Relaxed structures: SnPtS4

Hydrostatic pressure was applied to SnPtS4. The atoms and the lattice relaxed at each pressure.

SnPtS4 (P2/m), at 1 GPa, relaxed in PBE+D3(BJ):
{"group": "P2/m", "cell": {"a": 5.16, "b": 3.628, "c": 6.248, "beta": 90.68}, "sites": [["Pt", "1a", 0, 0, 0], ["S", "2m", 0.2722, 0, 0.315], ["S", "2n", 0.2472, 0.5, 0.8549], ["Sn", "1f", 0, 0.5, 0.5]]}

SnPtS4 (P2/m), at 2 GPa, relaxed in PBE+D3(BJ):
{"group": "P2/m", "cell": {"a": 5.055, "b": 3.624, "c": 6.24, "beta": 90.62}, "sites": [["Pt", "1a", 0, 0, 0], ["S", "2m", 0.2774, 0, 0.315], ["S", "2n", 0.2516, 0.5, 0.8543], ["Sn", "1f", 0, 0.5, 0.5]]}

SnPtS4 (P2/m), at 4 GPa, relaxed in PBE+D3(BJ):
{"group": "P2/m", "cell": {"a": 4.897, "b": 3.615, "c": 6.227, "beta": 90.54}, "sites": [["Pt", "1a", 0, 0, 0], ["S", "2m", 0.2853, 0, 0.3152], ["S", "2n", 0.2582, 0.5, 0.8535], ["Sn", "1f", 0, 0.5, 0.5]]}
